Relaxed structures: FeCo2

Films of FeCo2 with (001) faces were cut to different thicknesses. Each has the bulk's composition, and bare surfaces. Indices refer to the conventional cell of the ordered crystal (C2/m). On the cubic axes of the simpler crystal in which Fe and Co aren't told apart, (001) is of the type {411}. The in-plane lattice was held at the bulk's, and all atoms relaxed.

FeCo2 (C2/m), spin-polarized, relaxed in PBEsol:
{"group": "C2/m", "cell": {"a": 8.369, "b": 3.918, "c": 4.834, "beta": 125.04}, "sites": [["Co", "4i", 0.008, 0.5, 0.7557], ["Co", "4i", 0.1685, 0, 0.5894], ["Fe", "4i", 0.1657, 0, 0.0884]]}

The (001) surface of FeCo2 (C2/m), 4.0 Å film, spin-polarized, relaxed in PBEsol:
6
Lattice="3.9182 0 0 -1.9591 4.1844 0 0 0 16.2496" pbc="T T F"
Fe 0 3.484 7.118
Co 0 0.732 7.227
Co 1.959 2.088 7.204
Co 1.959 0.639 9.023
Co 1.959 3.467 9.046
Fe 0 2.071 9.131

The (001) surface of FeCo2 (C2/m), 7.9 Å film, spin-polarized, relaxed in PBEsol:
12
Lattice="3.9182 0 0 -1.9591 4.1844 0 0 0 20.2065" pbc="T T F"
Co 0 0.305 6.615
Co 1.959 2.125 7.176
Fe 0 3.925 7.711
Fe 0 1.644 8.465
Co 1.959 3.514 9.092
Co 1.959 1.135 9.749
Co 0 3.013 10.457
Co 0 0.635 11.114
Fe 1.959 2.505 11.742
Fe 1.959 0.224 12.495
Co 0 2.024 13.03
Co 1.959 3.844 13.591

The (001) surface of FeCo2 (C2/m), 11.9 Å film, spin-polarized, relaxed in PBEsol:
18
Lattice="3.9182 0 0 -1.9591 4.1844 0 0 0 24.1633" pbc="T T F"
Co 0 0.307 6.618
Co 1.959 2.122 7.179
Fe 0 3.924 7.715
Fe 0 1.649 8.464
Co 1.959 3.526 9.086
Co 1.959 1.146 9.749
Co 0 3.014 10.454
Co 0 0.632 11.111
Fe 1.959 2.517 11.726
Fe 1.959 0.225 12.438
Co 0 2.11 13.052
Co 1.959 3.912 13.709
Co 1.959 1.596 14.414
Co 0 3.4 15.078
Fe 0 1.093 15.7
Fe 1.959 3.002 16.448
Co 1.959 0.62 16.984
Co 0 2.435 17.545

The (001) surface of FeCo2 (C2/m), 15.8 Å film, spin-polarized, relaxed in PBEsol:
24
Lattice="3.9182 0 0 -1.9591 4.1844 0 0 0 28.1202" pbc="T T F"
Co 0 0.304 6.616
Co 1.959 2.122 7.179
Fe 0 3.923 7.714
Fe 0 1.647 8.463
Co 1.959 3.525 9.087
Co 1.959 1.146 9.749
Co 0 3.014 10.454
Co 0 0.634 11.112
Fe 1.959 2.518 11.727
Fe 1.959 0.231 12.432
Co 0 2.119 13.047
Co 1.959 3.922 13.708
Co 1.959 1.598 14.413
Co 0 3.401 15.073
Fe 0 1.104 15.688
Fe 1.959 3.002 16.393
Co 1.959 0.701 17.009
Co 0 2.506 17.666
Co 0 0.189 18.371
Co 1.959 1.995 19.033
Fe 0 3.872 19.657
Fe 0 1.596 20.406
Co 1.959 3.398 20.941
Co 1.959 1.031 21.505
